Relaxed structures: Al6PAs5

Films of Al6PAs5 with (010) faces were cut to different thicknesses. Each has the bulk's composition, and bare surfaces. Indices refer to the conventional cell of the ordered crystal (Cm). On the cubic axes of the simpler crystal in which P and As aren't told apart, (010) is of the type {110}. The in-plane lattice was held at the bulk's, and all atoms relaxed.

The (010) surface of Al6PAs5 (Cm), 6.0 Å film, relaxed in PBEsol (GPAW):
12
Lattice="6.9176 -0.0001 0 -2.3038 6.5231 0 0 0 17.0037" pbc="T T F"
As 1.549 2.971 6.277
As 3.867 6.248 6.277
Al -0.61 2.062 6.946
Al 1.72 5.308 6.901
Al 2.522 2.352 8.502
P 4.83 3.108 8.502
Al 4.774 5.535 8.502
As 0.203 6.381 8.502
Al -0.61 2.062 10.058
Al 1.72 5.308 10.103
As 1.549 2.971 10.727
As 3.867 6.248 10.727

The (010) surface of Al6PAs5 (Cm), 12.0 Å film, relaxed in PBEsol (GPAW):
24
Lattice="6.9176 -0.0001 0 -2.3038 6.5231 0 0 0 22.9912" pbc="T T F"
As 1.588 2.942 6.253
As 3.909 6.219 6.284
Al 1.816 5.235 7.004
Al -0.5 1.991 7.066
Al 2.648 2.262 8.373
Al 4.899 5.448 8.405
P 4.907 3.053 8.525
As 0.285 6.323 8.531
As 1.471 3.034 10.421
Al 6.044 2.252 10.484
Al 1.452 5.493 10.546
As 3.779 6.299 10.461
Al 2.604 2.231 12.445
As 4.931 3.038 12.53
Al 4.892 5.513 12.507
As 0.32 6.296 12.571
As 1.437 3.062 14.46
P 3.755 6.315 14.466
Al 6.05 2.187 14.586
Al 1.496 5.524 14.618
Al -1.652 5.253 15.925
Al 2.968 1.973 15.987
As 5.061 2.958 16.708
As 0.436 6.204 16.738

The (010) surface of Al6PAs5 (Cm), 18.0 Å film, relaxed in PBEsol (GPAW):
36
Lattice="6.9176 -0.0001 0 -2.3038 6.5231 0 0 0 28.9787" pbc="T T F"
As 1.616 2.921 6.256
As 3.939 6.2 6.285
Al 1.841 5.217 6.99
Al -0.476 1.975 7.06
Al 2.671 2.247 8.381
Al 4.92 5.433 8.414
P 4.931 3.036 8.52
As 0.309 6.306 8.511
As 1.5 3.014 10.436
Al 6.073 2.23 10.471
Al 1.483 5.473 10.515
As 3.809 6.279 10.478
Al 2.63 2.213 12.471
As 4.944 3.03 12.501
Al 4.92 5.494 12.537
As 0.331 6.287 12.517
Al 6.102 2.154 14.489
As 1.487 3.026 14.489
Al 1.545 5.486 14.489
P 3.795 6.287 14.489
Al 4.92 5.494 16.441
Al 2.63 2.213 16.507
As 4.944 3.03 16.477
As 0.331 6.287 16.461
Al 6.073 2.23 18.508
As 1.5 3.014 18.542
Al 1.483 5.473 18.464
As 3.809 6.279 18.5
P 4.931 3.036 20.459
As 0.309 6.306 20.468
Al 2.671 2.247 20.597
Al 4.92 5.433 20.565
Al -0.476 1.975 21.919
Al 1.841 5.217 21.988
As 1.616 2.921 22.723
As 3.939 6.2 22.694
